Computed properties of Cu4OCl2 (I4/mmm)

This crystal was built from Ag4OI2 (I4/mmm; itself made from Na4OBr2 by substitution) by replacing I by Cl, then replacing Ag by Cu.

How was it computed?
VASP relaxed the cell in PBEsol, with PBE PAW potentials (O, Cl, Cu), a 520 eV cutoff, Gaussian smearing of 0.1 eV. A copy was also relaxed with the machine-learned potential SevenNet-l3i5.

Computing times, on virtual CPUs of a shared server
Method | k-points | One run
PBEsol (VASP) | 7×7×7 | 1.8 min on 1 CPU
revTPSS (VASP) | 7×7×7 | 3.1 min on 4 CPUs
SevenNet-l3i5 | n/a | under 1 s on 1 CPU
One run is the wall time to compute the 7-atom cell from scratch, at fixed geometry with those k-points, plus any analysis of its bands, orbitals and charges, which differs between methods.

The cell's proportions changed by 25% as it relaxed. A machine-learned potential finds that this structure, once disturbed, distorts and gains at least 148 meV per atom.

Where are the atoms?
The crystal is tetragonal (I4/mmm). Its primitive cell in POSCAR format:
Cu4OCl2
1.0
0 -3.7216 0
-3.7216 0 0
1.8608 -1.8608 -7.24
O Cu Cl
1 4 2
Direct
0 0 0
0.1646 0.8354 0.6708
0.5 0 0
0.8354 0.1646 0.3292
0 0.5 0
0.3257 0.6743 0.3485
0.6743 0.3257 0.6515

What does the calculation predict?
Property | PBEsol | SevenNet-l3i5
Band gap (eV) | 0.05 | n/a
Formation energy (eV/atom) | −0.208 | −0.201
Volume per atom (Å³) | 14.32 | 14.77
Highest TO phonon at Γ (cm⁻¹) | 678 | 479

The tight-binding model GFN1-xTB disagrees on the band gap, giving 0.34 eV.

What is known of its stability?
At 0 K, PBEsol finds it unstable, with imaginary vibration at the zone centre (down to 221i cm⁻¹).